Relaxed structures: VReSe4

Hydrostatic pressure was applied to VReSe4. The atoms and the lattice relaxed at each pressure.

VReSe4 (Cm), unstable to distortion according to a learned potential, relaxed in r2SCAN+D3(BJ):
{"group": "Cm", "cell": {"a": 13.176, "b": 3.241, "c": 5.81, "beta": 102.37}, "sites": [["Re", "2a", 0.4883, 0, 0.6131], ["Se", "2a", 0.0994, 0, 0.431], ["Se", "2a", 0.1338, 0.5, 0.9629], ["Se", "2a", 0.3531, 0.5, 0.6605], ["Se", "2a", 0.3899, 0, 0.1765], ["V", "2a", 0.0001, 0, 0.9996]]}

VReSe4 (Cm), unstable to distortion according to a learned potential, relaxed in rVV10:
{"group": "Cm", "cell": {"a": 13.256, "b": 3.3, "c": 5.914, "beta": 102.95}, "sites": [["Re", "2a", 0.0119, 0.5, 0.3863], ["Se", "2a", 0.1113, 0.5, 0.8267], ["Se", "2a", 0.1494, 0, 0.3426], ["Se", "2a", 0.364, 0, 0.0336], ["Se", "2a", 0.399, 0.5, 0.5662], ["V", "2a", 0.4998, 0.5, 0.0009]]}

VReSe4 (Cm), unstable to distortion according to a learned potential, relaxed in r2SCAN+rVV10:
{"group": "Cm", "cell": {"a": 13.276, "b": 3.243, "c": 5.813, "beta": 102.15}, "sites": [["Re", "2a", 0.4884, 0, 0.6134], ["Se", "2a", 0.0987, 0, 0.4302], ["Se", "2a", 0.1329, 0.5, 0.9615], ["Se", "2a", 0.3541, 0.5, 0.6616], ["Se", "2a", 0.3905, 0, 0.1773], ["V", "2a", 0.0001, 0, 0.9995]]}

VReSe4 (Cm), unstable to distortion according to a learned potential, relaxed in HSE06+D3(BJ):
{"group": "Cm", "cell": {"a": 12.658, "b": 3.17, "c": 5.726, "beta": 101.87}, "sites": [["Re", "2a", 0.0114, 0.5, 0.3862], ["Se", "2a", 0.1139, 0.5, 0.8198], ["Se", "2a", 0.152, 0, 0.3361], ["Se", "2a", 0.3612, 0, 0.0371], ["Se", "2a", 0.3969, 0.5, 0.5754], ["V", "2a", 0.5, 0.5, 0.0018]]}

VReSe4 (Cm), at 2 GPa, relaxed in r2SCAN+D3(BJ):
{"group": "Cm", "cell": {"a": 12.707, "b": 3.227, "c": 5.787, "beta": 102.41}, "sites": [["Re", "2a", 0.4884, 0, 0.6127], ["Se", "2a", 0.1031, 0, 0.431], ["Se", "2a", 0.1385, 0.5, 0.9644], ["Se", "2a", 0.348, 0.5, 0.6596], ["Se", "2a", 0.3868, 0, 0.1764], ["V", "2a", 0.4998, 0.5, 0.9994]]}

VReSe4 (Cm), at 2 GPa, relaxed in rVV10:
{"group": "Cm", "cell": {"a": 12.828, "b": 3.283, "c": 5.887, "beta": 102.86}, "sites": [["Re", "2a", 0.4882, 0, 0.6134], ["Se", "2a", 0.1042, 0, 0.433], ["Se", "2a", 0.1402, 0.5, 0.9672], ["Se", "2a", 0.346, 0.5, 0.6572], ["Se", "2a", 0.386, 0, 0.1739], ["V", "2a", 0, 0, 0.9989]]}

VReSe4 (Cm), at 2 GPa, relaxed in r2SCAN+rVV10:
{"group": "Cm", "cell": {"a": 12.784, "b": 3.23, "c": 5.79, "beta": 102.22}, "sites": [["Re", "2a", 0.4884, 0, 0.613], ["Se", "2a", 0.1026, 0, 0.4303], ["Se", "2a", 0.1378, 0.5, 0.9633], ["Se", "2a", 0.3488, 0.5, 0.6605], ["Se", "2a", 0.3872, 0, 0.1772], ["V", "2a", 0.4999, 0.5, 0.9994]]}

VReSe4 (Cm), at 2 GPa, relaxed in HSE06+D3(BJ):
{"group": "Cm", "cell": {"a": 12.371, "b": 3.156, "c": 5.701, "beta": 101.97}, "sites": [["Re", "2a", 0.4887, 0, 0.6137], ["Se", "2a", 0.1055, 0, 0.4248], ["Se", "2a", 0.1419, 0.5, 0.9647], ["Se", "2a", 0.3446, 0.5, 0.6623], ["Se", "2a", 0.384, 0, 0.1799], ["V", "2a", 0.4999, 0.5, 0.9982]]}

VReSe4 (Cm), at 4 GPa, relaxed in r2SCAN+D3(BJ):
{"group": "Cm", "cell": {"a": 12.416, "b": 3.214, "c": 5.766, "beta": 102.58}, "sites": [["Re", "2a", 0.4885, 0, 0.6125], ["Se", "2a", 0.1054, 0, 0.4314], ["Se", "2a", 0.1416, 0.5, 0.9663], ["Se", "2a", 0.3446, 0.5, 0.6583], ["Se", "2a", 0.3849, 0, 0.176], ["V", "2a", 0.4997, 0.5, 0.9992]]}

VReSe4 (Cm), at 4 GPa, relaxed in rVV10:
{"group": "Cm", "cell": {"a": 12.57, "b": 3.266, "c": 5.861, "beta": 102.96}, "sites": [["Re", "2a", 0.4882, 0, 0.6131], ["Se", "2a", 0.1062, 0, 0.4329], ["Se", "2a", 0.143, 0.5, 0.9687], ["Se", "2a", 0.343, 0.5, 0.6562], ["Se", "2a", 0.3843, 0, 0.1738], ["V", "2a", 0.4999, 0.5, 0.9988]]}

VReSe4 (Cm), at 4 GPa, relaxed in r2SCAN+rVV10:
{"group": "Cm", "cell": {"a": 12.475, "b": 3.217, "c": 5.77, "beta": 102.46}, "sites": [["Re", "2a", 0.4885, 0, 0.6127], ["Se", "2a", 0.105, 0, 0.431], ["Se", "2a", 0.1411, 0.5, 0.9656], ["Se", "2a", 0.3452, 0.5, 0.6587], ["Se", "2a", 0.3852, 0, 0.1764], ["V", "2a", 0.4997, 0.5, 0.9992]]}

VReSe4 (Cm), at 4 GPa, relaxed in HSE06+D3(BJ):
{"group": "Cm", "cell": {"a": 12.086, "b": 3.147, "c": 5.685, "beta": 102.09}, "sites": [["Re", "2a", 0.4888, 0, 0.6134], ["Se", "2a", 0.1077, 0, 0.4255], ["Se", "2a", 0.1449, 0.5, 0.9664], ["Se", "2a", 0.341, 0.5, 0.6611], ["Se", "2a", 0.3826, 0, 0.1794], ["V", "2a", 0.4995, 0.5, 0.9977]]}

VReSe4 (Cm), at 6 GPa, relaxed in r2SCAN+D3(BJ):
{"group": "Cm", "cell": {"a": 12.218, "b": 3.2, "c": 5.744, "beta": 102.75}, "sites": [["Re", "2a", 0.4885, 0, 0.6123], ["Se", "2a", 0.1071, 0, 0.4318], ["Se", "2a", 0.1438, 0.5, 0.968], ["Se", "2a", 0.3421, 0.5, 0.6569], ["Se", "2a", 0.3835, 0, 0.1755], ["V", "2a", 0.4996, 0.5, 0.9992]]}

VReSe4 (Cm), at 6 GPa, relaxed in rVV10:
{"group": "Cm", "cell": {"a": 12.385, "b": 3.248, "c": 5.834, "beta": 103.06}, "sites": [["Re", "2a", 0.4883, 0, 0.6128], ["Se", "2a", 0.1078, 0, 0.433], ["Se", "2a", 0.145, 0.5, 0.9701], ["Se", "2a", 0.3407, 0.5, 0.6553], ["Se", "2a", 0.3829, 0, 0.1735], ["V", "2a", 0.4998, 0.5, 0.9988]]}

VReSe4 (Cm), at 6 GPa, relaxed in r2SCAN+rVV10:
{"group": "Cm", "cell": {"a": 12.26, "b": 3.203, "c": 5.748, "beta": 102.52}, "sites": [["Re", "2a", 0.4886, 0, 0.6125], ["Se", "2a", 0.1068, 0, 0.4309], ["Se", "2a", 0.1434, 0.5, 0.9668], ["Se", "2a", 0.3426, 0.5, 0.6579], ["Se", "2a", 0.3837, 0, 0.1764], ["V", "2a", 0.4996, 0.5, 0.9991]]}

VReSe4 (Cm), at 6 GPa, relaxed in HSE06+D3(BJ):
{"group": "Cm", "cell": {"a": 11.914, "b": 3.135, "c": 5.667, "beta": 102.33}, "sites": [["Re", "2a", 0.4887, 0, 0.6131], ["Se", "2a", 0.1092, 0, 0.4265], ["Se", "2a", 0.1469, 0.5, 0.968], ["Se", "2a", 0.3386, 0.5, 0.6597], ["Se", "2a", 0.3816, 0, 0.1786], ["V", "2a", 0.4995, 0.5, 0.9977]]}
